Crystal record: Rb2MnC2O6 (Fdd2)

The starting structure is that of K2CuC2O6 (Fdd2), with Cu replaced by Mn, and K replaced by Rb.

Method
VASP relaxed the atoms and the lattice in PBE+U, with PBE PAW potentials (C, O, Mn_pv, Rb_sv), a 520 eV cutoff, Gaussian smearing of 0.05 eV, U = 3.9 eV on Mn d and 4×4×4 k-points along the computed cell's own vectors. r2SCAN was run once at that geometry, with no U, from the same starting spins. The spins are collinear and spin–orbit coupling is left out, so no moment has an orbital part. An atom's moment is the part within a sphere round it, so the atoms' moments needn't add up to the cell's. In a test, such moments on V to Ni lay typically 0.2 to 0.4 μB from measured ordered moments. In a test, a search of spin orders like the one below ended with antiparallel spins for three in four known antiferromagnets, and with parallel ones for seven in eight ferromagnets.

Computing times, on virtual CPUs of a shared Intel Xeon server
Method | k-points | Work | Runs | Total CPU time
PBE+U (VASP) | 4×4×4 | 1 cell of 22 atoms, relaxed | 5 | 2.1 h
r2SCAN (VASP) | 4×4×4 | 1 cell of 22 atoms, fixed geometry | 1 | 91 min
A total includes any relaxation, mostly from another method's geometry, and further runs for band edges, spin states, other properties or references, whose cells and meshes can differ.

The PBE+U formation energy is against the pure elements, each relaxed by the same method but with no U on Mn. It includes the fitted corrections of Wang et al. (2021) that the Materials Project uses: −0.687 eV for each O and −1.668 eV for each Mn. In a test on known compounds, such values lay typically 0.05 eV per atom from measured enthalpies, and over 0.18 in one case of ten. It doesn't show whether the crystal is stable against other compounds.

Structure
The crystal is orthorhombic (Fdd2). Its 22-atom cell in JSON:
{"lattice_angstrom": [[0.0, 0.0, 7.019], [-6.2106, 0.0, -3.5095], [0.0, -8.924, -3.5095]], "species": ["C", "C", "C", "C", "O", "O", "O", "O", "O", "O", "O", "O", "O", "O", "O", "O", "Mn", "Mn", "Rb", "Rb", "Rb", "Rb"], "fractional": [[0.7501, 0.1559, 0.7396], [0.8546, 0.8441, 0.2604], [0.3442, 0.3441, 0.2396], [0.7605, 0.6559, 0.7604], [0.956, 0.1723, 0.78], [0.0037, 0.8277, 0.22], [0.5337, 0.3277, 0.28], [0.926, 0.6723, 0.72], [0.6522, 0.2032, 0.604], [0.845, 0.7968, 0.396], [0.199, 0.2968, 0.104], [0.7982, 0.7032, 0.896], [0.6413, 0.0843, 0.8381], [0.7189, 0.9157, 0.1619], [0.307, 0.4157, 0.3381], [0.5533, 0.5843, 0.6619], [0.9222, 0.0, 0.0], [0.6722, 0.5, 0.5], [0.1994, 0.1178, 0.6242], [0.4574, 0.8822, 0.3758], [0.8316, 0.3822, 0.1242], [0.3252, 0.6178, 0.8758]]}

Spin moments in μB, in the same order of atoms:
PBE+U: 0.00 0.00 0.00 0.00 0.01 0.01 −0.01 −0.01 −0.01 −0.01 0.01 0.01 0.02 0.02 −0.02 −0.02 4.62 −4.62 0.00 0.00 0.00 0.00
r2SCAN: 0.00 0.00 0.00 0.00 0.02 0.02 −0.02 −0.02 −0.02 −0.02 0.02 0.02 0.03 0.03 −0.03 −0.03 4.54 −4.54 0.00 0.00 0.00 0.00

Results
Net spin moment of the 22-atom cell: PBE+U gives 0.00 μB, r2SCAN gives 0.00 μB
Formation energy: PBE+U gives −2.074 eV/atom
Volume: PBE+U gives 17.68 Å³ per atom

In PBE+U the state given has antiparallel spins that cancel, and a gap at the computed k-points. Its spins started with sizes of 5 μB on Mn. The crystal was first relaxed from a start with parallel spins, and one other pattern of signs was then tried at that geometry. That lay 3 meV per atom of Mn below the first state, so it was relaxed in its turn and is the one given. The first had parallel spins, with a net moment of 10.00 μB for this cell. So small a difference leaves the true order open. The relaxation kept the symmetry of the atoms and their starting spins. Any distortions of under 0.02 Å were then averaged out.